Relaxed structures: In2GaAl3N6

In In2GaAl3N6, one N atom in 18 (next to 3 Al and 1 In) was replaced by C or O. All runs used one cell of 36 atoms, in which the atoms and the lattice relaxed.

In2GaAl3N6 (Cm), relaxed in PBEsol:
{"group": "Cm", "cell": {"a": 12.028, "b": 3.245, "c": 7.71, "beta": 104.66}, "sites": [["Al", "2a", 0.0543, 0.5, 0.1204], ["Al", "2a", 0.111, 0.5, 0.7191], ["Al", "2a", 0.4483, 0.5, 0.3875], ["Ga", "2a", 0.2166, 0, 0.4438], ["In", "2a", 0.2736, 0, 0.063], ["In", "2a", 0.395, 0.5, 0.7704], ["N", "2a", 0.0063, 0.5, 0.8665], ["N", "2a", 0.091, 0, 0.5748], ["N", "2a", 0.136, 0, 0.1919], ["N", "2a", 0.2535, 0.5, 0.8836], ["N", "2a", 0.3149, 0.5, 0.4871], ["N", "2a", 0.4395, 0, 0.2519]]}

C substituting for N (next to 3 Al and 1 In) in In2GaAl3N6 (Cm), 1 in 18, spin-polarized, relaxed in PBEsol:
36
Lattice="-1.9517 0 7.49 -6.0013 -4.8957 -0.0217 6.0013 -4.8957 0.0217" pbc="T T T"
In 3.192 -6.528 0.458
In -2.815 -4.887 0.458
In 3.186 -3.272 0.48
Al 0.45 -1.632 0.839
Al 0.419 -8.153 0.901
Al 0.419 -4.902 0.901
N 1.268 -6.528 1.438
N -4.745 -4.899 1.412
N 1.256 -3.261 1.434
N -1.213 -8.128 1.895
N -1.213 -4.927 1.895
C -1.268 -1.632 1.929
Al -1.379 -6.528 2.911
Al 4.633 -4.845 2.949
Al -1.368 -3.315 2.927
Ga 1.747 -6.528 3.324
Ga -4.281 -4.9 3.308
Ga 1.72 -3.259 3.33
N -3.187 -6.528 3.647
N 2.812 -4.878 3.674
N -3.19 -3.281 3.652
N -0.029 -6.528 4.315
N -6.021 -4.874 4.307
N -0.02 -3.285 4.329
Al -0.071 -8.154 5.393
Al -0.071 -4.901 5.393
Al -0.061 -1.632 5.368
In -2.771 -6.528 5.766
In 3.234 -4.891 5.786
In -2.767 -3.268 5.764
N -1.614 -1.632 6.448
N -1.626 -8.156 6.493
N -1.626 -4.899 6.493
N -4.698 -6.528 6.62
N 1.308 -4.887 6.622
N -4.693 -3.273 6.6

O substituting for N (next to 3 Al and 1 In) in In2GaAl3N6 (Cm), 1 in 18, relaxed in PBEsol:
36
Lattice="-1.9611 0 7.4683 -6.0409 -4.869 -0.0245 6.0409 -4.869 0.0245" pbc="T T T"
In 3.116 -6.492 0.439
In -2.864 -4.851 0.464
In 3.177 -3.264 0.489
Al 0.406 -8.119 0.895
Al 0.406 -4.865 0.895
Al 0.477 -1.623 0.893
N 1.222 -6.492 1.444
N -4.793 -4.869 1.427
N 1.248 -3.246 1.452
N -1.227 -8.126 1.876
N -1.227 -4.858 1.876
O -1.106 -1.623 1.97
Al -1.381 -6.492 2.886
Al 4.669 -4.837 2.942
Al -1.372 -3.278 2.918
Ga 1.741 -6.492 3.313
Ga -4.282 -4.866 3.304
Ga 1.758 -3.249 3.328
N -3.186 -6.492 3.626
N 2.869 -4.887 3.628
N -3.171 -3.228 3.603
N -0.032 -6.492 4.289
N -6.069 -4.875 4.272
N -0.028 -3.24 4.296
Al -0.081 -8.115 5.367
Al -0.081 -4.869 5.367
Al -0.068 -1.623 5.393
In -2.782 -3.242 5.741
In -2.794 -6.492 5.755
In 3.259 -4.873 5.766
N -1.626 -8.116 6.468
N -1.626 -4.868 6.468
N -1.628 -1.623 6.487
N -4.723 -6.492 6.607
N 1.326 -4.86 6.584
N -4.715 -3.255 6.559
